Relaxed structures: CuWO4

In CuWO4, one Cu atom in 4 was replaced by Nb, Ta or Ir. All runs used one cell of 24 atoms, in which the atoms and the lattice relaxed.

Nb substituting for Cu in CuWO4 (P-1), 1 in 4, spin-polarized, not the ground state, relaxed in PBEsol:
24
Lattice="-4.5267 5.0062 0.2252 4.8051 4.8725 -0.3598 4.3042 -0.135 -6.0549" pbc="T T T"
O 7.93 5.151 -5.624
O 5.842 6.95 -5.648
O 3.188 5.142 -5.46
O 5.644 1.938 -5.442
W 6.807 3.548 -5.211
W 2.13 3.613 -5.086
Cu 4.599 6.062 -4.221
O 3.388 2.77 -3.991
O 5.703 4.322 -4.047
O 3.522 7.807 -3.951
O 1.018 4.484 -3.863
Nb -0.06 6.13 -3.821
O 3.54 5.327 -2.392
O 1.158 6.828 -2.388
O 1.072 1.965 -2.197
Cu 4.643 3.629 -2.191
O -1.089 5.467 -2.23
Cu 0 3.67 -1.899
W 2.443 6.116 -1.235
W -2.221 6.209 -0.944
O 1.465 4.592 -0.728
O -1.29 2.812 -0.604
O -1.189 7.742 -0.598
O -3.249 4.648 -0.503

Nb substituting for Cu in CuWO4 (P-1), 1 in 4, spin-polarized, not the ground state, relaxed in r2SCAN:
24
Lattice="-4.5506 5.0099 0.2267 4.8478 4.8918 -0.363 4.336 -0.1274 -6.0844" pbc="T T T"
O 5.904 7 -5.686
O 8.008 5.162 -5.642
O 5.678 1.967 -5.458
O 3.213 5.136 -5.495
W 6.863 3.568 -5.227
W 2.155 3.626 -5.087
Cu 4.641 6.084 -4.262
O 5.764 4.342 -4.075
O 3.413 2.784 -3.996
O 3.548 7.832 -3.976
O 1.041 4.495 -3.868
Nb -0.053 6.143 -3.905
O 3.555 5.364 -2.401
O 1.161 6.848 -2.416
O -1.073 5.476 -2.26
O 1.102 1.953 -2.206
Cu 4.662 3.669 -2.161
Cu 0.033 3.657 -1.867
W 2.442 6.158 -1.28
W -2.202 6.194 -0.989
O 1.509 4.633 -0.721
O -1.31 2.803 -0.593
O -1.209 7.73 -0.586
O -3.247 4.667 -0.493

Ta substituting for Cu in CuWO4 (P-1), 1 in 4, spin-polarized, not the ground state, relaxed in PBEsol:
24
Lattice="-4.528 5.0111 0.2257 4.8086 4.8795 -0.3601 4.3065 -0.1337 -6.0514" pbc="T T T"
O 7.942 5.163 -5.619
O 5.846 6.962 -5.643
O 3.191 5.147 -5.454
O 5.64 1.939 -5.436
W 6.811 3.555 -5.211
W 2.132 3.618 -5.083
Cu 4.602 6.071 -4.219
O 3.393 2.774 -3.978
O 5.707 4.327 -4.048
O 3.525 7.819 -3.952
O 1.018 4.491 -3.849
Ta -0.06 6.138 -3.836
O 3.539 5.349 -2.39
O 1.151 6.84 -2.394
O 1.077 1.953 -2.195
Cu 4.627 3.658 -2.183
O -1.08 5.471 -2.238
Cu 0.021 3.65 -1.892
W 2.434 6.134 -1.24
W -2.21 6.205 -0.949
O 1.473 4.602 -0.728
O -1.29 2.818 -0.598
O -1.195 7.747 -0.597
O -3.248 4.65 -0.497

Ta substituting for Cu in CuWO4 (P-1), 1 in 4, spin-polarized, not the ground state, relaxed in r2SCAN:
24
Lattice="-4.5495 5.0137 0.2269 4.8441 4.8935 -0.3623 4.3329 -0.1284 -6.083" pbc="T T T"
O 5.895 7.006 -5.685
O 8.007 5.17 -5.64
O 5.668 1.961 -5.455
O 3.212 5.135 -5.494
W 6.858 3.569 -5.227
W 2.151 3.627 -5.088
Cu 4.637 6.086 -4.266
O 5.76 4.341 -4.075
O 3.411 2.779 -3.992
O 3.543 7.836 -3.977
O 1.038 4.504 -3.863
Ta -0.055 6.147 -3.895
O 3.551 5.374 -2.401
O 1.155 6.85 -2.421
O -1.071 5.48 -2.265
O 1.102 1.947 -2.207
Cu 4.649 3.686 -2.154
Cu 0.041 3.641 -1.864
W 2.439 6.163 -1.278
W -2.202 6.196 -0.987
O 1.51 4.637 -0.72
O -1.31 2.808 -0.59
O -1.213 7.734 -0.585
O -3.246 4.667 -0.49

Ir substituting for Cu in CuWO4 (P-1), 1 in 4, spin-polarized, not the ground state, relaxed in PBEsol:
24
Lattice="-4.4657 5.0213 0.2184 4.6982 4.8545 -0.3505 4.2249 -0.1517 -5.972" pbc="T T T"
O 7.735 5.114 -5.604
O 5.688 6.917 -5.557
O 5.553 1.921 -5.431
O 3.126 5.139 -5.376
W 6.668 3.522 -5.147
W 2.082 3.605 -4.921
Cu 4.49 6.044 -4.15
O 5.563 4.295 -3.966
O 3.314 2.768 -3.864
O 3.445 7.796 -3.876
Ir -0.085 6.128 -3.754
O 0.989 4.468 -3.737
O 3.46 5.332 -2.41
O 1.112 6.883 -2.354
O 1.03 1.941 -2.219
Cu 4.53 3.628 -2.202
O -1.097 5.408 -2.199
Cu -0.007 3.65 -1.919
W 2.377 6.132 -1.224
W -2.213 6.19 -0.938
O 1.395 4.583 -0.737
O -1.267 2.83 -0.575
O -1.178 7.748 -0.616
O -3.219 4.646 -0.474
